Computed properties of Na2ZnSnO4 (P-1)

This crystal was derived from Na2ZnSnO4 (C2/m; itself made from LiAlO2 by substitution) by rearranging the Zn and Sn atoms into a pattern of space group P-1.

Method
VASP relaxed the cell in PBEsol, with PBE PAW potentials (O, Na_pv, Zn, Sn_d), a 520 eV cutoff, Gaussian smearing of 0.02 eV. That geometry also served for mBJ (VASP). A copy was also relaxed with the machine-learned potential MACE-MPA-0+D3(BJ).

Computing times, on virtual CPUs of a shared server
Method | k-points | One run
PBEsol (VASP) | 4×3×3 | 3.3 min on 6 CPUs
mBJ (VASP) | 4×3×3 | 4.1 min on 8 CPUs
MACE-MPA-0+D3(BJ) | n/a | under 1 s on 1 CPU
One run is the wall time to compute the 24-atom cell from scratch, at fixed geometry with those k-points, plus any analysis of its bands, orbitals and charges, which differs between methods.

Structure
Triclinic, P-1 (No. 2), with a = 6.292 Å, b = 7.203 Å, c = 7.219 Å, α = 98.7°, β = 102.6°, γ = 115.8°
O 2i (0.875, 0.393, 0.183), 2i (0.118, 0.936, 0.145), 2i (0.138, 0.265, 0.480), 2i (0.627, 0.279, 0.481), 2i (0.359, 0.396, 0.188), 2i (0.360, 0.060, 0.850)
Na 2i (0.746, 0.011, 0.502), 2i (0.255, 0.344, 0.835), 2i (0.256, 0.676, 0.168)
Zn 2i (0.510, 0.169, 0.166), 1g (0, 1/2, 1/2)
Sn 1h (1/2, 1/2, 1/2), 2i (0.991, 0.165, 0.167)

Properties
Band gap (eV): PBEsol gives 1.87, mBJ gives 3.83
Formation energy (eV/atom): PBEsol gives −1.709, MACE-MPA-0+D3(BJ) gives −1.863
Volume per atom (Å³): PBEsol gives 11.50, MACE-MPA-0+D3(BJ) gives 11.58
Bulk modulus (GPa): MACE-MPA-0+D3(BJ) gives 102

In PBEsol the gap is nearly direct in this ordered cell; the valence edge is mainly O p.

Stability
At 0 K, MACE-MPA-0+D3(BJ) finds no imaginary vibration in a supercell of 48 atoms.